Hexagonal CsTaTe3 from first principles

CsTaTe3 was derived from CsTaSe3 (P63mc) by replacing Se by Te.

We optimised the atoms and lattice with plane-wave r2SCAN in VASP, keeping the symmetry. For comparison we relaxed it with PBEsol (VASP) and the machine-learned potential SevenNet-0.

Computing times, on virtual CPUs of a shared server
Method | k-points | One run
r2SCAN (VASP) | 5×5×6 | not given
r2SCAN (GPAW) | 5×5×6 | 2.7 min on 8 CPUs
PBEsol (VASP) | 5×5×6 | not given
r2SCAN+rVV10 (VASP) | 5×5×6 | not given
SevenNet-0 | n/a | under 1 s on 1 CPU
One run is the wall time to compute the 10-atom cell from scratch, at fixed geometry with those k-points, plus any analysis of its bands, orbitals and charges, which differs between methods.

The density of states is a broadened average over interpolated bands, and can be 20% or more from the value at the Fermi level itself.

Formation energy (eV/atom): r2SCAN gives −0.753, PBEsol gives −0.577, SevenNet-0 gives −0.652
Volume per atom (Å³): r2SCAN gives 37.45, PBEsol gives 34.34, SevenNet-0 gives 38.76
Bulk modulus (GPa): PBEsol gives 19
Density of states at E_F (states/eV per atom): r2SCAN gives 0.34, PBEsol gives 0.41
Shear modulus (GPa): PBEsol gives 10
Debye temperature from elasticity (K): PBEsol gives 126

It has no band gap in r2SCAN, and the states at the Fermi level are mainly Te p.

At 0 K, SevenNet-0 finds it unstable, with imaginary vibration at the zone centre (down to 39i cm⁻¹).

The crystal is hexagonal, P63/mmc (No. 194), with a = 8.244 Å, c = 6.363 Å. Its sites are Te 6h (0.1610, 0.3220, 1/4); Cs 2d (2/3, 1/3, 1/4); Ta 2a (0, 0, 0).